Relaxed structures: CrTi2NbN4

In CrTi2NbN4, a fraction x of the Nb atoms was replaced by Ta. Every composition used one cell of 16 atoms with 2 of these sites, and the atoms and the lattice relaxed.

CrTi2NbN4 (P2/m), spin-polarized, relaxed in r2SCAN (VASP):
{"group": "P2/m", "cell": {"a": 5.205, "b": 3.018, "c": 5.255, "beta": 109.4}, "sites": [["Cr", "1g", 0.5, 0, 0.5], ["N", "2m", 0.2447, 0, 0.7372], ["N", "2n", 0.2519, 0.5, 0.259], ["Nb", "1e", 0.5, 0.5, 0], ["Ti", "1a", 0, 0, 0], ["Ti", "1f", 0, 0.5, 0.5]]}

CrTi2TaN4 (P2/m), spin-polarized, relaxed in r2SCAN (VASP):
{"group": "P2/m", "cell": {"a": 5.216, "b": 3.025, "c": 5.237, "beta": 109.44}, "sites": [["Cr", "1g", 0.5, 0, 0.5], ["N", "2m", 0.2497, 0, 0.7415], ["N", "2n", 0.2546, 0.5, 0.2569], ["Ta", "1e", 0.5, 0.5, 0], ["Ti", "1a", 0, 0, 0], ["Ti", "1f", 0, 0.5, 0.5]]}
